Relaxed structures: SbTaS4

Hydrostatic pressure was applied to SbTaS4. The atoms and the lattice relaxed at each pressure.

SbTaS4 (Cm), at 1.5 GPa, relaxed in PBE+D3(BJ) (VASP):
{"group": "Cm", "cell": {"a": 11.714, "b": 3.408, "c": 6.286, "beta": 100.94}, "sites": [["S", "2a", 0.133, 0, 0.3471], ["S", "2a", 0.1372, 0.5, 0.9209], ["S", "2a", 0.3612, 0, 0.8165], ["S", "2a", 0.3635, 0.5, 0.2602], ["Sb", "2a", 0.0042, 0, 0.6613], ["Ta", "2a", 0.4938, 0, 0.1584]]}

SbTaS4 (Cm), at 3 GPa, relaxed in PBE+D3(BJ) (VASP):
{"group": "Cm", "cell": {"a": 11.501, "b": 3.388, "c": 6.249, "beta": 101.3}, "sites": [["S", "2a", 0.1361, 0, 0.3509], ["S", "2a", 0.1395, 0.5, 0.9216], ["S", "2a", 0.3583, 0, 0.8145], ["S", "2a", 0.3614, 0.5, 0.2591], ["Sb", "2a", 0.0031, 0, 0.6593], ["Ta", "2a", 0.4947, 0, 0.159]]}

SbTaS4 (Cm), at 4.5 GPa, relaxed in PBE+D3(BJ) (VASP):
{"group": "Cm", "cell": {"a": 11.346, "b": 3.368, "c": 6.223, "beta": 101.66}, "sites": [["S", "2a", 0.1387, 0, 0.3536], ["S", "2a", 0.141, 0.5, 0.9223], ["S", "2a", 0.3561, 0, 0.813], ["S", "2a", 0.3598, 0.5, 0.2579], ["Sb", "2a", 0.0021, 0, 0.658], ["Ta", "2a", 0.4954, 0, 0.1596]]}
